Relaxed structures: Ag3CdNiSe4

In Ag3CdNiSe4, every Ag atom was replaced by Cu or Au. Each began in the structure of Ag3CdNiSe4, and the atoms and the lattice relaxed within its symmetry.

Cu3CdNiSe4 (P-43m), unstable to distortion according to a learned potential, relaxed in PBE (VASP) (doubtful):
{"group": "P-43m", "cell": {"a": 5.798}, "sites": [["Cd", "1b", 0.5, 0.5, 0.5], ["Cu", "3d", 0, 0, 0.5], ["Ni", "1a", 0, 0, 0], ["Se", "4e", 0.2343, 0.2343, 0.2343]]}

Au3CdNiSe4 (P-43m), held on the lattice of Ag3CdNiSe4, spin-polarized, relaxed in PBE (VASP):
{"group": "P-43m", "cell": {"a": 6.114}, "sites": [["Au", "3d", 0, 0, 0.5], ["Cd", "1b", 0.5, 0.5, 0.5], ["Ni", "1a", 0, 0, 0], ["Se", "4e", 0.2351, 0.2351, 0.2351]]}
